Relaxed structures: Nb4W5Mo

Films of Nb4W5Mo were cut with (110) or (101) faces. Each has the bulk's composition, and bare surfaces. Indices refer to the conventional cell of the ordered crystal (P4/mmm). On the cubic axes of the simpler crystal in which Nb and Mo aren't told apart, (110) is of the type {110} and (101) is of the type {510}. The in-plane lattice was held at the bulk's, and all atoms relaxed.

The (110) surface of Nb4W5Mo (P4/mmm), 9.0 Å film, relaxed in r2SCAN:
40
Lattice="16.1087 0 0 0 4.5376 0 0 0 19.7697" pbc="T T F"
W 0 0 6.541
W 3.248 0 6.548
W 12.86 0 6.548
Nb 1.619 2.269 6.469
Nb 4.86 2.269 6.464
Nb 11.249 2.269 6.464
Nb 14.49 2.269 6.469
W 6.519 0 6.615
W 9.59 0 6.615
Mo 8.054 2.269 6.615
Nb 1.619 0 8.74
Nb 4.847 0 8.749
Nb 11.261 0 8.749
Nb 14.49 0 8.74
W 0 2.269 8.727
W 3.244 2.269 8.724
W 6.483 2.269 8.745
W 9.626 2.269 8.745
W 12.865 2.269 8.724
Mo 8.054 0 8.766
W 0 0 11.043
W 3.244 0 11.046
W 6.483 0 11.025
W 9.626 0 11.025
W 12.865 0 11.046
Nb 1.619 2.269 11.029
Nb 4.847 2.269 11.021
Mo 8.054 2.269 11.004
Nb 11.261 2.269 11.021
Nb 14.49 2.269 11.029
Mo 8.054 0 13.154
W 0 2.269 13.229
W 3.248 2.269 13.221
W 6.519 2.269 13.154
W 9.59 2.269 13.154
W 12.86 2.269 13.221
Nb 1.619 0 13.301
Nb 4.86 0 13.306
Nb 11.249 0 13.306
Nb 14.49 0 13.301

The (110) surface of Nb4W5Mo (P4/mmm), 9.0 Å film, relaxed in PBEsol:
40
Lattice="15.9985 0 0 0 4.5095 0 0 0 19.7697" pbc="T T F"
Nb 1.606 2.255 6.491
Nb 4.824 2.255 6.489
Nb 11.174 2.255 6.489
Nb 14.393 2.255 6.491
W 0 0 6.565
W 3.224 0 6.571
W 6.469 0 6.636
W 9.53 0 6.636
W 12.774 0 6.571
Mo 7.999 2.255 6.64
Nb 1.607 0 8.747
Nb 14.391 0 8.747
W 0 2.255 8.734
W 3.219 2.255 8.732
W 12.779 2.255 8.732
Nb 4.812 0 8.757
Mo 7.999 0 8.776
Nb 11.186 0 8.757
W 6.433 2.255 8.754
W 9.566 2.255 8.754
W 0 0 11.035
W 3.219 0 11.038
W 6.433 0 11.016
W 9.566 0 11.016
W 12.779 0 11.038
Nb 1.607 2.255 11.023
Nb 4.812 2.255 11.013
Mo 7.999 2.255 10.994
Nb 11.186 2.255 11.013
Nb 14.391 2.255 11.023
Mo 7.999 0 13.13
W 6.469 2.255 13.134
W 9.53 2.255 13.134
W 0 2.255 13.205
W 3.224 2.255 13.198
W 12.774 2.255 13.198
Nb 1.606 0 13.278
Nb 4.824 0 13.281
Nb 11.174 0 13.281
Nb 14.393 0 13.278

The (101) surface of Nb4W5Mo (P4/mmm), 12.5 Å film, relaxed in r2SCAN:
40
Lattice="16.4251 0 0 0 3.2085 0 0 0 24.9138" pbc="T T F"
Nb 1.456 0 6.551
W 9.555 1.604 6.706
Nb 4.729 0 7.255
W 13.04 1.604 7.321
W 16.184 1.604 7.678
Mo 7.939 0 7.776
Nb 11.047 0 8.318
W 2.849 1.604 8.336
Nb 14.261 0 8.953
W 6.016 1.604 9
Nb 0.988 0 9.638
W 9.091 1.604 9.632
W 12.299 1.604 10.226
Nb 4.12 0 10.283
Mo 7.247 0 10.899
W 15.501 1.604 10.893
Nb 10.397 0 11.495
W 2.24 1.604 11.56
Nb 13.583 0 12.113
W 5.431 1.604 12.171
W 8.477 1.604 12.743
Nb 0.325 0 12.8
Nb 3.511 0 13.418
W 11.669 1.604 13.354
Mo 6.662 0 14.015
W 14.832 1.604 14.021
Nb 9.788 0 14.631
W 1.61 1.604 14.688
Nb 12.92 0 15.276
W 4.818 1.604 15.282
W 7.893 1.604 15.914
Nb 16.073 0 15.96
Nb 2.861 0 16.596
W 11.059 1.604 16.577
Mo 5.97 0 17.137
W 14.15 1.604 17.236
W 0.869 1.604 17.593
Nb 9.18 0 17.659
W 4.354 1.604 18.207
Nb 12.452 0 18.363

The (101) surface of Nb4W5Mo (P4/mmm), 12.5 Å film, relaxed in PBEsol:
40
Lattice="16.3132 0 0 0 3.1887 0 0 0 24.9138" pbc="T T F"
Nb 1.46 0 6.601
W 9.503 1.594 6.744
Nb 4.709 0 7.274
W 12.93 1.594 7.346
W 16.069 1.594 7.72
Mo 7.876 0 7.804
Nb 10.97 0 8.35
W 2.833 1.594 8.368
Nb 14.162 0 8.976
W 5.979 1.594 9.022
Nb 0.981 0 9.655
W 9.031 1.594 9.651
W 12.216 1.594 10.245
Nb 4.092 0 10.293
Mo 7.196 0 10.909
W 15.39 1.594 10.902
Nb 10.326 0 11.505
W 2.224 1.594 11.566
Nb 13.49 0 12.12
W 5.389 1.594 12.172
W 8.425 1.594 12.742
Nb 0.323 0 12.794
W 11.59 1.594 13.348
Nb 3.488 0 13.409
Mo 6.618 0 14.004
W 14.737 1.594 14.012
Nb 9.721 0 14.621
W 1.598 1.594 14.669
Nb 12.833 0 15.259
W 4.782 1.594 15.263
Nb 15.965 0 15.938
W 7.835 1.594 15.892
W 10.981 1.594 16.546
Nb 2.843 0 16.564
Mo 5.938 0 17.11
W 14.058 1.594 17.194
Nb 9.105 0 17.639
W 0.884 1.594 17.568
W 4.311 1.594 18.17
Nb 12.354 0 18.313
